Relaxed structures: IrO2

In IrO2, every Ir atom was replaced by Nb, Ru or Hf. Each began in the structure of IrO2, and the atoms and the lattice relaxed within its symmetry.

HfO2 (P42/mnm), held on the lattice of IrO2, relaxed in PBEsol (VASP):
{"group": "P4_2/mnm", "cell": {"a": 4.484, "c": 3.165}, "sites": [["Hf", "2a", 0, 0, 0], ["O", "4f", 0.193, 0.807, 0.5]]}
